Crystal record: InCu3S2 (C2/m)

This crystal was built from TlCu3Se2 (C2/m) by replacing Se by S, then replacing Tl by In.

Our DFT code relaxed the cell in HSE06, with our DFT code's soft PAW datasets, plane waves to 420 eV, Gaussian smearing of 0.02 eV, and energies, forces and stresses corrected to twice the k-points along each axis by r2SCAN's change. A copy was also relaxed with r2SCAN (our DFT code) and the machine-learned potential PET-OMat-S.

Computing times, on virtual CPUs of a shared Intel Xeon server
Method | k-points | One run
HSE06 (our DFT code) | 4×4×2 | 1.9 min on 2 CPUs
r2SCAN (our DFT code) | 6×6×3 | 90 s on 1 CPU
r2SCAN+rVV10 (our DFT code) | 6×6×3 | 70 s on 1 CPU
r2SCAN0 (our DFT code) | 4×4×2 | 2 min on 2 CPUs
PET-OMat-S | n/a | under 1 s on 1 CPU
One run is the wall time to compute the 12-atom cell from scratch, at fixed geometry with those k-points, plus any analysis of its bands, orbitals and charges, which differs between methods. Semilocal runs correct the energies, forces and stresses of HSE06 (our DFT code) and r2SCAN0 (our DFT code) for a coarse k-mesh, and a single run's time leaves them out.

The formation energy's elemental references include the S8 molecule. The HSE06 k-mesh is coarse, which can put its gap about 0.05 eV off.

Band gap (eV): HSE06 gives 1.08, r2SCAN gives 0.57
Formation energy (eV/atom): HSE06 gives −0.272, r2SCAN gives −0.236, PET-OMat-S gives −0.176
Volume per atom (Å³): HSE06 gives 18.29, r2SCAN gives 17.86, PET-OMat-S gives 18.06
Bulk modulus (GPa): PET-OMat-S gives 39

In HSE06 the gap is indirect. r2SCAN0 typically makes a semiconductor's gap 0.7 eV too wide. The hybrid r2SCAN0 in our DFT code disagrees on the band gap, giving 1.97 eV. LDA in the program GPAW disagrees on the band gap, giving 0.21 eV.

At 0 K, HSE06 finds it unstable, with imaginary vibration at the zone centre (down to 33i cm⁻¹), though PBEsol in our DFT code finds no imaginary vibration at the zone centre.

The crystal is monoclinic (C2/m). Its primitive cell in extended XYZ format, in Å:
12
Lattice="0 -3.8268 0 -7.2487 1.9134 0.0109 2.9591 0 -7.9148" pbc="T T T"
Cu -4.651 -1.913 -4.772
Cu 0.361 0 -3.132
Cu -1.419 -1.913 -3.39
Cu -2.871 0 -4.513
Cu 0.605 -1.913 -5.139
Cu -4.894 0 -2.765
S -3.569 -1.913 -2.707
S -0.72 0 -5.197
S 0.308 -1.913 -1.778
S -4.597 0 -6.126
In -2.464 -1.913 -7.472
In -1.826 0 -0.432